Relaxed structures: GaB4As5

In GaB4As5, a fraction x of the B atoms was replaced by In. Every composition used one cell of 10 atoms with 4 of these sites, and the atoms and the lattice relaxed.

GaB4As5 (Cm), relaxed in N12 (VASP):
{"group": "Cm", "cell": {"a": 11.538, "b": 3.463, "c": 8.558, "beta": 119.01}, "sites": [["As", "2a", 0.0043, 0, 0.758], ["As", "2a", 0.0767, 0.5, 0.1448], ["As", "2a", 0.2049, 0, 0.5448], ["As", "2a", 0.2932, 0.5, 0.9177], ["As", "2a", 0.4226, 0, 0.3884], ["B", "2a", 0.106, 0.5, 0.4051], ["B", "2a", 0.1952, 0, 0.7816], ["B", "2a", 0.4069, 0, 0.6172], ["B", "2a", 0.4923, 0.5, 0.994], ["Ga", "2a", 0.298, 0.5, 0.1984]]}

GaB4As5 (Cm), relaxed in HSE06 (our DFT code):
{"group": "Cm", "cell": {"a": 11.592, "b": 3.48, "c": 8.598, "beta": 119.02}, "sites": [["As", "2a", 0.0774, 0.5, 0.6116], ["As", "2a", 0.2068, 0, 0.0823], ["As", "2a", 0.2951, 0.5, 0.4553], ["As", "2a", 0.4233, 0, 0.8552], ["As", "2a", 0.4956, 0.5, 0.2419], ["B", "2a", 0.0079, 0, 0.0061], ["B", "2a", 0.093, 0.5, 0.3828], ["B", "2a", 0.3047, 0.5, 0.2185], ["B", "2a", 0.3941, 0, 0.5949], ["Ga", "2a", 0.2019, 0, 0.8014]]}

GaInB3As5 (Cm), relaxed in r2SCAN (our DFT code):
{"group": "Cm", "cell": {"a": 12.068, "b": 3.639, "c": 9.151, "beta": 117.78}, "sites": [["As", "2a", 0.0066, 0, 0.2877], ["As", "2a", 0.0741, 0.5, 0.6236], ["As", "2a", 0.2417, 0, 0.0912], ["As", "2a", 0.2911, 0.5, 0.4429], ["As", "2a", 0.3874, 0, 0.795], ["B", "2a", 0.1009, 0.5, 0.4112], ["B", "2a", 0.3161, 0.5, 0.2287], ["B", "2a", 0.3851, 0, 0.5691], ["Ga", "2a", 0.1913, 0, 0.7966], ["In", "2a", 0.0057, 0, 0.0041]]}

GaInB3As5 (Cm), relaxed in PBEsol (our DFT code):
{"group": "Cm", "cell": {"a": 11.999, "b": 3.618, "c": 9.121, "beta": 117.66}, "sites": [["As", "2a", 0.1129, 0.5, 0.2065], ["As", "2a", 0.2093, 0, 0.5572], ["As", "2a", 0.2567, 0.5, 0.9069], ["As", "2a", 0.4268, 0, 0.3779], ["As", "2a", 0.4929, 0.5, 0.7113], ["B", "2a", 0.1157, 0.5, 0.4326], ["B", "2a", 0.1837, 0, 0.7706], ["B", "2a", 0.3986, 0, 0.589], ["Ga", "2a", 0.3094, 0.5, 0.2023], ["In", "2a", 0.4941, 0.5, 0.9956]]}

GaInB3As5 (Cm), relaxed in HSE06 (our DFT code):
{"group": "Cm", "cell": {"a": 12.039, "b": 3.629, "c": 9.141, "beta": 117.74}, "sites": [["As", "2a", 0.1122, 0.5, 0.2055], ["As", "2a", 0.209, 0, 0.5569], ["As", "2a", 0.2577, 0.5, 0.9074], ["As", "2a", 0.4265, 0, 0.3776], ["As", "2a", 0.4934, 0.5, 0.7121], ["B", "2a", 0.1153, 0.5, 0.4318], ["B", "2a", 0.1838, 0, 0.7707], ["B", "2a", 0.3991, 0, 0.5893], ["Ga", "2a", 0.3088, 0.5, 0.2029], ["In", "2a", 0.4943, 0.5, 0.9957]]}

GaIn2B2As5 (Cm), relaxed in PBEsol (our DFT code):
{"group": "Cm", "cell": {"a": 12.671, "b": 3.81, "c": 9.553, "beta": 117.8}, "sites": [["As", "2a", 0.0073, 0, 0.7094], ["As", "2a", 0.0941, 0.5, 0.1533], ["As", "2a", 0.2434, 0, 0.6061], ["As", "2a", 0.2663, 0.5, 0.9214], ["As", "2a", 0.3908, 0, 0.371], ["B", "2a", 0.1955, 0, 0.7915], ["B", "2a", 0.4113, 0, 0.6018], ["Ga", "2a", 0.2953, 0.5, 0.1986], ["In", "2a", 0.1117, 0.5, 0.4305], ["In", "2a", 0.4844, 0.5, 0.9664]]}

GaIn2B2As5 (Cm), relaxed in N12 (VASP):
{"group": "Cm", "cell": {"a": 12.66, "b": 3.805, "c": 9.528, "beta": 117.87}, "sites": [["As", "2a", 0.007, 0, 0.7103], ["As", "2a", 0.0945, 0.5, 0.153], ["As", "2a", 0.2425, 0, 0.6049], ["As", "2a", 0.2668, 0.5, 0.9215], ["As", "2a", 0.3914, 0, 0.371], ["B", "2a", 0.1953, 0, 0.7913], ["B", "2a", 0.411, 0, 0.6017], ["Ga", "2a", 0.2952, 0.5, 0.199], ["In", "2a", 0.1117, 0.5, 0.4298], ["In", "2a", 0.4846, 0.5, 0.9675]]}

GaIn2B2As5 (Cm), relaxed in HSE06 (our DFT code):
{"group": "Cm", "cell": {"a": 12.719, "b": 3.824, "c": 9.582, "beta": 117.82}, "sites": [["As", "2a", 0.0071, 0, 0.7107], ["As", "2a", 0.0944, 0.5, 0.1532], ["As", "2a", 0.242, 0, 0.6043], ["As", "2a", 0.2673, 0.5, 0.9218], ["As", "2a", 0.3914, 0, 0.371], ["B", "2a", 0.1954, 0, 0.7912], ["B", "2a", 0.4109, 0, 0.6015], ["Ga", "2a", 0.2951, 0.5, 0.1989], ["In", "2a", 0.1116, 0.5, 0.4296], ["In", "2a", 0.485, 0.5, 0.9678]]}

GaIn3BAs5 (Cm), relaxed in PBEsol (our DFT code):
{"group": "Cm", "cell": {"a": 13.443, "b": 4.021, "c": 9.935, "beta": 118.62}, "sites": [["As", "2a", 0.0324, 0, 0.7575], ["As", "2a", 0.1055, 0.5, 0.162], ["As", "2a", 0.21, 0, 0.5992], ["As", "2a", 0.2757, 0.5, 0.917], ["As", "2a", 0.3835, 0, 0.3227], ["B", "2a", 0.1995, 0, 0.8007], ["Ga", "2a", 0.2903, 0.5, 0.1745], ["In", "2a", 0.102, 0.5, 0.4217], ["In", "2a", 0.4077, 0, 0.6008], ["In", "2a", 0.4933, 0.5, 0.9938]]}

GaIn3BAs5 (Cm), relaxed in HSE06 (our DFT code):
{"group": "Cm", "cell": {"a": 13.489, "b": 4.035, "c": 9.971, "beta": 118.62}, "sites": [["As", "2a", 0.0318, 0, 0.757], ["As", "2a", 0.1053, 0.5, 0.1614], ["As", "2a", 0.2094, 0, 0.5981], ["As", "2a", 0.2764, 0.5, 0.9181], ["As", "2a", 0.3841, 0, 0.3238], ["B", "2a", 0.199, 0, 0.7998], ["Ga", "2a", 0.2905, 0.5, 0.1757], ["In", "2a", 0.102, 0.5, 0.421], ["In", "2a", 0.4076, 0, 0.6012], ["In", "2a", 0.4939, 0.5, 0.9939]]}

GaIn4As5 (Cm), relaxed in N12 (VASP):
{"group": "Cm", "cell": {"a": 14.048, "b": 4.234, "c": 10.383, "beta": 119.4}, "sites": [["As", "2a", 0.0024, 0, 0.2533], ["As", "2a", 0.1097, 0.5, 0.6669], ["As", "2a", 0.1962, 0, 0.0352], ["As", "2a", 0.3021, 0.5, 0.4473], ["As", "2a", 0.3891, 0, 0.8464], ["Ga", "2a", 0.1999, 0, 0.801], ["In", "2a", 0.1033, 0.5, 0.4088], ["In", "2a", 0.298, 0.5, 0.1919], ["In", "2a", 0.4031, 0, 0.6026], ["In", "2a", 0.4962, 0.5, 0.9967]]}

GaIn4As5 (Cm), relaxed in HSE06 (our DFT code):
{"group": "Cm", "cell": {"a": 14.118, "b": 4.254, "c": 10.436, "beta": 119.39}, "sites": [["As", "2a", 0.1108, 0.5, 0.1535], ["As", "2a", 0.1979, 0, 0.5527], ["As", "2a", 0.3038, 0.5, 0.9647], ["As", "2a", 0.3904, 0, 0.3334], ["As", "2a", 0.4977, 0.5, 0.7467], ["Ga", "2a", 0.3001, 0.5, 0.199], ["In", "2a", 0.0038, 0, 0.0032], ["In", "2a", 0.0969, 0.5, 0.3974], ["In", "2a", 0.202, 0, 0.8081], ["In", "2a", 0.3967, 0, 0.5913]]}
